Orthorhombic KGdF4 from first principles

The starting structure is Materials Project mp-1211415.

VASP relaxed the atoms and the lattice in PBE+U, with PBE PAW potentials (F, K_sv, Gd), a 520 eV cutoff, Gaussian smearing of 0.05 eV, U = 6 eV on Gd f and 4×6×2 k-points along the computed cell's own vectors. The spins are collinear and spin–orbit coupling is left out, so no moment has an orbital part. An atom's moment is the part within a sphere round it, so the atoms' moments needn't add up to the cell's. In a test, a search of spin orders like the one below ended with antiparallel spins for three in four known antiferromagnets, and with parallel ones for seven in eight ferromagnets.

Computing times, on virtual CPUs of a shared Intel Xeon server
Method | k-points | Work | Runs | Total CPU time
PBE+U (VASP) | 4×6×2 | 1 cell of 24 atoms, relaxed | 4 | 17 h
A total includes any relaxation, mostly from another method's geometry, and further runs for band edges, spin states, other properties or references, whose cells and meshes can differ.

The PBE+U formation energy is against the pure elements, each relaxed by the same method. It includes the fitted corrections of Wang et al. (2021) that the Materials Project uses: −0.462 eV for each F. In a test on known compounds, such values lay typically 0.05 eV per atom from measured enthalpies, and over 0.18 in one case of ten. It doesn't show whether the crystal is stable against other compounds.

Property | Method and value
Net spin moment of the 24-atom cell | PBE+U gives 28.00 μB
Formation energy | PBE+U gives −3.976 eV/atom
Volume | PBE+U gives 15.03 Å³ per atom

In PBE+U the state given has parallel spins, and a gap at the computed k-points. Its spins started with sizes of 7 μB on Gd. The crystal was first relaxed from a start with parallel spins, and two other patterns of signs were then tried at that geometry. The first state is the one given. The nearest other had antiparallel spins that cancel, and lay within 1 meV per atom of Gd of it, above or below. So small a difference leaves the true order open. The relaxation kept the symmetry of the atoms and their starting spins. Any distortions of under 0.02 Å were then averaged out.

The crystal is orthorhombic, Pnma (No. 62), with a = 6.218 Å, b = 3.697 Å, c = 15.694 Å. These and the sites are of the conventional cell, and the computed one has 24 atoms.

Element | Site | Position | Spin moment in PBE+U (μB)
F | 4c | 0.1061, 1/4, 0.6322 | −0.01
F | 4c | 0.1336, 1/4, 0.4639 | −0.01
F | 4c | 0.0045, 1/4, 0.9429 | −0.01
F | 4c | 0.0930, 1/4, 0.1898 | −0.01
K | 4c | 0.2224, 1/4, 0.7982 | 0.00
Gd | 4c | 0.2514, 1/4, 0.0598 | 6.84